Relaxed structures: Ti3MoN2

Films of Ti3MoN2 were cut with (100) or (110) faces. Each has the bulk's composition, and bare surfaces. Indices refer to the conventional cell of the ordered crystal (C2/m). On the tetragonal axes of the simpler crystal in which Ti and Mo aren't told apart, (100) is of the type {001} and (110) is of the type {101}. The in-plane lattice was held at the bulk's, and all atoms relaxed.

Ti3MoN2 (C2/m), relaxed in r2SCAN+SOC:
{"group": "C2/m", "cell": {"a": 9.491, "b": 4.258, "c": 8.156, "beta": 115.98}, "sites": [["Mo", "4i", 0.1257, 0, 0.951], ["N", "4i", 0.1228, 0.5, 0.9381], ["N", "4i", 0.1253, 0.5, 0.4383], ["Ti", "4i", 0.1115, 0.5, 0.6829], ["Ti", "4i", 0.1143, 0.5, 0.1816], ["Ti", "4i", 0.1364, 0, 0.4385]]}

The (100) surface of Ti3MoN2 (C2/m), 8.5 Å film, relaxed in r2SCAN+SOC:
24
Lattice="4.2579 0 0 0 8.1572 0 0 0 19.5822" pbc="T T F"
N 0 3.056 6.439
N 0 7.114 6.483
Ti 0 5.087 6.737
Ti 0 1.001 6.769
Ti 2.129 3.125 6.759
Mo 2.129 7.023 6.824
Ti 0 3.036 8.635
Mo 2.129 5.109 8.606
Ti 0 7.109 8.661
N 0 0.994 8.768
Ti 2.129 0.974 8.766
N 0 5.083 8.783
Ti 0 0.994 10.816
N 2.129 0.974 10.814
N 2.129 5.042 10.799
Ti 2.129 3.017 10.922
Ti 2.129 7.089 10.947
Mo 0 5.017 10.976
Ti 2.129 0.967 12.814
Mo 0 3.102 12.758
Ti 2.129 5.038 12.845
Ti 0 7.001 12.823
N 2.129 3.011 13.099
N 2.129 7.069 13.143

The (110) surface of Ti3MoN2 (C2/m), 11.3 Å film, relaxed in r2SCAN:
36
Lattice="5.2025 -0.0142 0 -1.9203 7.4803 0 0 0 23.2821" pbc="T T F"
Mo 3.998 0.038 6.682
Ti 0.216 2.933 6.653
N 2.105 0.21 7.277
N 3.908 3.826 7.335
Ti -0.537 5.78 7.357
Ti 3.086 1.965 7.836
Ti 2.227 4.587 8.113
N 2.986 6.46 8.17
N 1.262 2.798 8.342
Ti 0.587 0.837 8.484
Mo 1.139 6.925 9.156
Ti -0.333 3.723 9.313
Mo -1.515 6.106 10.2
Ti 2.021 2.621 10.299
Ti 4.55 1.34 11.078
N 1.92 6.897 11.133
N 0.3 3.208 11.227
Ti 1.081 5.089 11.38
Ti 2.134 0.157 11.902
N 2.916 2.037 12.056
N -0.625 5.828 12.149
Ti 3.868 3.891 12.204
Ti 1.195 2.624 12.984
Mo 2.81 6.619 13.082
Ti 3.549 1.523 13.969
Mo 0.156 5.801 14.126
Ti 2.629 4.409 14.798
N 1.954 2.448 14.94
N 3.512 6.252 15.112
Ti 0.989 0.659 15.169
Ti 0.129 3.281 15.446
N 4.51 1.405 15.948
Ti 1.833 6.946 15.925
N 1.111 5.036 16.005
Ti 3 2.313 16.629
Mo -0.782 5.207 16.6

The (110) surface of Ti3MoN2 (C2/m), 11.3 Å film, relaxed in PBEsol:
36
Lattice="5.1643 0 0 -1.8857 7.4965 0 0 0 23.2821" pbc="T T F"
Ti 0.244 2.972 6.7
Mo 2.045 7.453 6.75
N 2.077 0.226 7.325
N 3.876 3.864 7.361
Ti -0.534 5.797 7.41
Ti 3.048 2.004 7.822
Ti 2.219 4.615 8.166
N 2.965 6.491 8.254
N 1.255 2.81 8.39
Ti 0.568 0.846 8.494
Mo 1.142 6.999 9.203
Ti -0.336 3.701 9.323
Mo -1.495 6.142 10.236
Ti 1.998 2.597 10.305
Ti 4.517 1.358 11.103
N 1.925 6.926 11.147
N 0.308 3.211 11.22
Ti 1.091 5.101 11.367
Ti 2.116 0.168 11.915
N 2.898 2.058 12.062
N -0.604 5.84 12.135
Ti 3.854 3.912 12.179
Ti 1.208 2.673 12.978
Mo 2.816 6.624 13.047
Ti 3.543 1.568 13.959
Mo 0.179 5.767 14.079
Ti 2.639 4.423 14.788
N 1.952 2.459 14.892
N 3.52 6.275 15.028
Ti 0.988 0.655 15.116
Ti 0.159 3.265 15.46
N 4.495 1.405 15.921
Ti 1.855 6.969 15.872
N 1.13 5.044 15.957
Mo -0.724 5.313 16.532
Ti 2.963 2.298 16.582

The (110) surface of Ti3MoN2 (C2/m), 11.3 Å film, relaxed in r2SCAN+SOC:
36
Lattice="5.201 -0.0146 0 -1.9203 7.4829 0 0 0 23.2821" pbc="T T F"
Mo 3.998 0.036 6.681
Ti 0.217 2.934 6.652
N 2.107 0.209 7.279
N 3.907 3.827 7.334
Ti -0.537 5.782 7.357
Ti 3.085 1.966 7.835
Ti 2.227 4.588 8.113
N 2.985 6.462 8.17
N 1.262 2.799 8.342
Ti 0.587 0.837 8.482
Mo 1.14 6.929 9.157
Ti -0.334 3.721 9.312
Mo -1.516 6.109 10.2
Ti 2.02 2.621 10.298
Ti 4.549 1.341 11.078
N 1.919 6.9 11.134
N 0.3 3.209 11.226
Ti 1.081 5.09 11.38
Ti 2.133 0.157 11.902
N 2.915 2.038 12.056
N -0.625 5.83 12.148
Ti 3.866 3.892 12.204
Ti 1.195 2.627 12.984
Mo 2.81 6.621 13.082
Ti 3.548 1.526 13.97
Mo 0.154 5.801 14.125
Ti 2.627 4.41 14.8
N 1.952 2.448 14.941
N 3.51 6.254 15.112
Ti 0.988 0.659 15.169
Ti 0.129 3.281 15.448
N 4.508 1.405 15.948
Ti 1.831 6.948 15.926
N 1.108 5.038 16.003
Ti 2.998 2.313 16.63
Mo -0.783 5.211 16.601
